Ni6AlSn2 (P-62m)

Ni6AlSn2 was built from Ti6BSi2 (P-62m) by replacing Ti by Ni, then replacing Si by Sn, then replacing B by Al.

Method
Our DFT code relaxed the cell in PBE, with our DFT code's soft PAW datasets, plane waves to 420 eV, Gaussian smearing of 0.1 eV. A copy was also relaxed with the machine-learned potential MACE-MPA-0 and LDA (VASP).

Computing times, on virtual CPUs of a shared Intel Xeon (Granite Rapids) server
Method | k-points | One run
PBE (our DFT code) | 6×6×11 | 2.3 min on 1 CPU
LDA (VASP) | 6×6×11 | not given
r2SCAN (VASP) | 6×6×11 | not given
MACE-MPA-0 | n/a | under 1 s on 1 CPU
One run is the wall time to compute the 9-atom cell from scratch, at fixed geometry with those k-points, plus any analysis of its bands, orbitals and charges, which differs between methods.

The density of states is a broadened average over interpolated bands, and can be 20% or more from the value at the Fermi level itself. The properties listed below are for a state with no moment on Ni.

Properties
Property | PBE | MACE-MPA-0 | LDA
Formation energy (eV/atom) | −0.178 | −0.189 | −0.231
Volume per atom (Å³) | 13.60 | 13.48 | 12.62
Bulk modulus (GPa) | 142 | 148 | n/a
Density of states at E_F (states/eV per atom) | 0.62 | n/a | 0.55
Shear modulus (GPa) | 42 | 46 | n/a
Highest phonon at Γ (cm⁻¹) | 361 | 347 | n/a

It has no band gap in PBE, and the states at the Fermi level are mainly Ni d.

Stability
At 0 K, PBE finds no imaginary vibration at the zone centre.

Structure
The crystal is hexagonal (P-62m). Its primitive cell in fractional coordinates:
a, b, c = 6.942, 6.942, 2.931 Å; α, β, γ = 90°, 90°, 120°
Al 0 0 0
Sn 0.3333 0.6667 0.5
Sn 0.6667 0.3333 0.5
Ni 0.2749 0 0.5
Ni 0.7251 0.7251 0.5
Ni 0 0.2749 0.5
Ni 0.644 0 0
Ni 0.356 0.356 0
Ni 0 0.644 0